Computed properties of ScGe2TaO6 (P4/mmm)

The starting structure is that of PbHfO3 (Pm-3m), with Pb replaced by Ge and Hf replaced by equal parts of Sc and Ta in one ordered arrangement.

Method
We optimised the atoms and lattice with plane-wave PBEsol in VASP, keeping the symmetry. We then ran mBJ (VASP) on the result. For comparison we relaxed it with the machine-learned potential SevenNet-l3i5.

Computing times, on virtual CPUs of a shared server
Method | k-points | One run
PBEsol (VASP) | 8×8×4 | 2.5 min on 1 CPU
mBJ (VASP) | 8×8×4 | 2.9 min on 2 CPUs
SevenNet-l3i5 | n/a | under 1 s on 1 CPU
One run is the wall time to compute the 10-atom cell from scratch, at fixed geometry with those k-points, plus any analysis of its bands, orbitals and charges, which differs between methods.

A machine-learned potential finds that this structure, once disturbed, distorts and gains at least 271 meV per atom.

Structure
Tetragonal, P4/mmm (No. 123), with a = 3.971 Å, c = 8.037 Å
O 2h (1/2, 1/2, 0.245), 2f (0, 1/2, 0), 2e (0, 1/2, 1/2)
Sc 1d (1/2, 1/2, 1/2)
Ge 2g (0, 0, 0.298)
Ta 1c (1/2, 1/2, 0)

Ta has 6 O at 1.97 to 1.99 Å.

Properties
Property | Method and value
Band gap (eV) | PBEsol gives 0.86, mBJ gives 1.90
Formation energy (eV/atom) | PBEsol gives −2.084, SevenNet-l3i5 gives −1.995
Volume per atom (Å³) | PBEsol gives 12.68, SevenNet-l3i5 gives 13.00
Harmonic-mean electron mass (m_e) | PBEsol gives 0.254

In PBEsol the gap is indirect; the valence edge is mainly O p; the conduction edge is mainly Ge p.

Stability
At 0 K, SevenNet-l3i5 finds it unstable, with imaginary vibration at the zone centre (down to 306i cm⁻¹).